Tetragonal LaLu5Ru4Ni2 from first principles

LaLu5Ru4Ni2 was built from Y3Ru2Ni (P4/mmm) by replacing 83.3% of the Y by Lu in an ordered pattern, then replacing Y by La.

How was it computed?
We optimised the atoms and lattice with plane-wave r2SCAN in our DFT code, keeping the symmetry. For comparison we relaxed it with the hybrid HSE06 (our DFT code), PBEsol (our DFT code) and the machine-learned potential PET-OMat-S.

Computing times, on virtual CPUs of a shared AMD EPYC server
Method | k-points | One run
r2SCAN (our DFT code) | 7×7×7 | 2.3 min on 1 CPU
r2SCAN (VASP) | 7×7×7 | not given
PBEsol (our DFT code) | 7×7×7 | 52 s on 4 CPUs
r2SCAN+rVV10 (our DFT code) | 7×7×7 | 79 s on 1 CPU
HSEsol (our DFT code) | 7×7×7 | 1.8 min on 16 CPUs
HSE06 (our DFT code) | 7×7×7 | 1.7 min on 16 CPUs
PET-OMat-S | n/a | under 1 s on 1 CPU
One run is the wall time to compute the 12-atom cell from scratch, at fixed geometry with those k-points, plus any analysis of its bands, orbitals and charges, which differs between methods.

The properties listed below are for a state with no moment on Ni. HSE06 tends to make a metal's bands too wide and its moments too large, so a GGA is often nearer to measurement. The density of states is a broadened average over interpolated bands, and can be 20% or more from the value at the Fermi level itself.

Where are the atoms?
{"space_group": "I4/mmm (No. 139)", "abc_angstrom": [4.743, 4.743, 19.851], "angles": [90, 90, 90], "sites": [["Ni", "4d", 0, 0.5, 0.25], ["Lu", "2a", 0, 0, 0], ["La", "2b", 0, 0, 0.5], ["Lu", "4e", 0, 0, 0.1672], ["Lu", "4e", 0, 0, 0.3302], ["Ru", "8g", 0, 0.5, 0.089]]}

What is known of its stability?
At 0 K, HSE06 finds no imaginary vibration at the zone centre.

What does the calculation predict?
Property | Method and value
Formation energy (eV/atom) | r2SCAN gives −0.415, HSE06 gives −0.479, PBEsol gives −0.354, PET-OMat-S gives −0.402
Volume per atom (Å³) | r2SCAN gives 18.61, HSE06 gives 18.88, PBEsol gives 18.10, PET-OMat-S gives 18.90
Bulk modulus (GPa) | PET-OMat-S gives 106
Density of states within 0.4 eV of E_F (states/eV per atom) | r2SCAN gives 0.47, HSE06 gives 0.37, PBEsol gives 0.50
Highest phonon at Γ (cm⁻¹) | HSE06 gives 175, PET-OMat-S gives 167

It has no band gap in r2SCAN. It has none in HSEsol or HSE06 either.